Relaxed structures: Ge5Se2Te3

One point defect at a time was put into Ge5Se2Te3: Ge vacancy (site 4 of 5); Ge vacancy (site 5 of 5). The perfect cell has 30 atoms. Its lattice was held, and the atoms relaxed.

Ge5Se2Te3 (Cm), relaxed in r2SCAN (VASP):
{"group": "Cm", "cell": {"a": 7.674, "b": 4.092, "c": 16.79, "beta": 95.72}, "sites": [["Ge", "2a", 0.0142, 0, 0.9966], ["Ge", "2a", 0.113, 0.5, 0.8101], ["Ge", "2a", 0.2121, 0, 0.6016], ["Ge", "2a", 0.3131, 0.5, 0.3922], ["Ge", "2a", 0.4125, 0, 0.2058], ["Se", "2a", 0.0493, 0, 0.2914], ["Se", "2a", 0.2498, 0, 0.8956], ["Te", "2a", 0.1628, 0.5, 0.0953], ["Te", "2a", 0.3637, 0.5, 0.6997], ["Te", "2a", 0.4626, 0, 0.4907]]}

Ge5Se2Te3 (Cm), relaxed in PBEsol (GPAW):
{"group": "Cm", "cell": {"a": 7.213, "b": 4.067, "c": 16.695, "beta": 97.38}, "sites": [["Ge", "2a", 0.0021, 0, 0.9944], ["Ge", "2a", 0.1041, 0.5, 0.8094], ["Ge", "2a", 0.2006, 0, 0.5997], ["Ge", "2a", 0.3002, 0.5, 0.3896], ["Ge", "2a", 0.4033, 0, 0.2047], ["Se", "2a", 0.0637, 0, 0.2935], ["Se", "2a", 0.2651, 0, 0.8981], ["Te", "2a", 0.171, 0.5, 0.0965], ["Te", "2a", 0.3728, 0.5, 0.7014], ["Te", "2a", 0.47, 0, 0.4917]]}

A neutral Ge vacancy (site 4 of 5) in Ge5Se2Te3 (Cm), 30-atom cell, relaxed in r2SCAN (VASP):
29
Lattice="3.837 -6.138 0.0119 -3.837 -6.138 -0.0119 1.7237 0 -16.7009" pbc="T T T"
Ge 1.668 -8.131 -16.611
Ge 5.375 -6.138 -16.595
Ge 1.668 -4.145 -16.611
Se -0.346 -8.091 -14.971
Se 3.454 -6.138 -14.973
Se -0.346 -4.185 -14.971
Ge 0.551 -6.138 -13.497
Ge 0.572 -10.072 -13.442
Ge 0.572 -2.204 -13.442
Te 2.265 -8.217 -11.693
Te -1.632 -6.138 -11.746
Te 2.265 -4.059 -11.693
Ge -0.662 -8.178 -10.127
Ge -0.662 -4.098 -10.127
Te 1.118 -10.224 -8.206
Te 1.072 -6.138 -8.159
Te 1.118 -2.052 -8.206
Ge -1.6 -6.138 -6.683
Ge 2.05 -8.148 -6.591
Ge 2.05 -4.128 -6.591
Se 0.109 -8.175 -4.834
Se 3.921 -6.138 -4.833
Se 0.109 -4.101 -4.834
Ge 0.993 -10.259 -3.453
Ge 0.993 -2.018 -3.453
Ge 1.08 -6.138 -3.432
Te -1.079 -10.205 -1.573
Te -1.047 -6.138 -1.578
Te -1.079 -2.071 -1.573

A neutral Ge vacancy (site 4 of 5) in Ge5Se2Te3 (Cm), 30-atom cell, relaxed in PBEsol (GPAW):
29
Lattice="3.6063 -6.1 -0.0527 -3.6063 -6.1 0.0527 1.9009 0 -16.5861" pbc="T T T"
Ge 1.938 -8.052 -16.464
Ge 5.444 -6.1 -16.541
Ge 1.938 -4.148 -16.464
Se -0.21 -8.066 -14.856
Se 3.383 -6.1 -14.94
Se -0.21 -4.134 -14.856
Ge 0.782 -6.1 -13.356
Ge 0.825 -10.015 -13.32
Ge 0.825 -2.185 -13.32
Te 2.233 -8.143 -11.617
Te -1.392 -6.1 -11.591
Te 2.233 -4.057 -11.617
Ge -0.349 -8.113 -9.957
Ge -0.349 -4.087 -9.957
Te 1.111 -10.168 -8.151
Te 1.123 -6.1 -8.195
Te 1.111 -2.032 -8.151
Ge 2.153 -8.13 -6.563
Ge 2.153 -4.07 -6.563
Ge -1.258 -6.1 -6.544
Se 3.664 -6.1 -4.892
Se 0.086 -8.104 -4.846
Se 0.086 -4.096 -4.846
Ge 1.079 -10.192 -3.441
Ge 1.181 -6.1 -3.413
Ge 1.079 -2.008 -3.441
Te 2.555 -8.164 -1.625
Te -1.042 -6.1 -1.588
Te 2.555 -4.036 -1.625

A neutral Ge vacancy (site 5 of 5) in Ge5Se2Te3 (Cm), 30-atom cell, relaxed in r2SCAN (VASP):
29
Lattice="3.837 -6.138 0.0119 -3.837 -6.138 -0.0119 1.7237 0 -16.7009" pbc="T T T"
Ge 1.601 -8.294 -16.565
Ge 5.454 -6.138 -16.621
Ge 1.601 -3.982 -16.565
Se -0.403 -8.386 -15.014
Se 3.439 -6.138 -15
Se -0.403 -3.89 -15.014
Ge 0.489 -10.254 -13.597
Ge 0.489 -2.022 -13.597
Te 2.254 -8.176 -11.69
Te 2.254 -4.1 -11.69
Te -1.625 -6.138 -11.634
Ge 3.413 -6.138 -10.17
Ge -0.624 -8.168 -10.092
Ge -0.624 -4.108 -10.092
Te 1.131 -6.138 -8.161
Te 1.13 -10.239 -8.132
Te 1.13 -2.037 -8.132
Ge -1.642 -6.138 -6.569
Ge 2.077 -8.164 -6.538
Ge 2.077 -4.112 -6.538
Se 0.104 -8.193 -4.845
Se 3.985 -6.138 -4.84
Se 0.104 -4.083 -4.845
Ge 1.061 -10.291 -3.413
Ge 0.982 -6.138 -3.412
Ge 1.061 -1.985 -3.413
Te -1.068 -10.286 -1.608
Te -1.09 -6.138 -1.584
Te -1.068 -1.99 -1.608

A neutral Ge vacancy (site 5 of 5) in Ge5Se2Te3 (Cm), 30-atom cell, relaxed in PBEsol (GPAW):
29
Lattice="3.6063 -6.1 -0.0527 -3.6063 -6.1 0.0527 1.9009 0 -16.5861" pbc="T T T"
Ge 1.888 -8.238 -16.429
Ge -1.692 -6.1 -16.42
Ge 1.888 -3.962 -16.429
Se -0.278 -8.313 -14.877
Se 3.443 -6.1 -14.936
Se -0.278 -3.887 -14.877
Ge 0.763 -10.212 -13.429
Ge 0.763 -1.988 -13.429
Te 2.211 -8.127 -11.619
Te -1.363 -6.1 -11.597
Te 2.211 -4.073 -11.619
Ge 3.456 -6.1 -10.086
Ge -0.326 -8.138 -9.99
Ge -0.326 -4.062 -9.99
Te 1.131 -10.187 -8.112
Te 1.136 -6.1 -8.132
Te 1.131 -2.013 -8.112
Ge 2.191 -8.124 -6.511
Ge -1.291 -6.1 -6.467
Ge 2.191 -4.076 -6.511
Se 3.706 -6.1 -4.889
Se 0.066 -8.149 -4.843
Se 0.066 -4.051 -4.843
Ge 1.123 -10.237 -3.398
Ge 1.06 -6.1 -3.423
Ge 1.123 -1.963 -3.398
Te 2.55 -8.078 -1.612
Te -1.057 -6.1 -1.601
Te 2.55 -4.122 -1.612
